Relaxed structures: NiFe

In NiFe, every Ni atom was replaced by Co or Pt. Each began in the structure of NiFe, and the atoms and the lattice relaxed within its symmetry.

NiFe (I41/amd), spin-polarized, relaxed in PBEsol (VASP):
{"group": "I4_1/amd", "origin": 2, "cell": {"a": 3.502, "c": 7.059}, "sites": [["Fe", "4b", 0, 0.25, 0.375], ["Ni", "4a", 0, 0.25, 0.875]]}

CoFe (I41/amd), spin-polarized, unstable to distortion according to a learned potential, relaxed in PBEsol (VASP):
{"group": "I4_1/amd", "origin": 2, "cell": {"a": 3.451, "c": 7.256}, "sites": [["Co", "4a", 0, 0.25, 0.875], ["Fe", "4b", 0, 0.25, 0.375]]}

PtFe (I41/amd), spin-polarized, relaxed in PBEsol (VASP):
{"group": "I4_1/amd", "origin": 2, "cell": {"a": 3.742, "c": 7.68}, "sites": [["Fe", "4b", 0, 0.25, 0.375], ["Pt", "4a", 0, 0.25, 0.875]]}
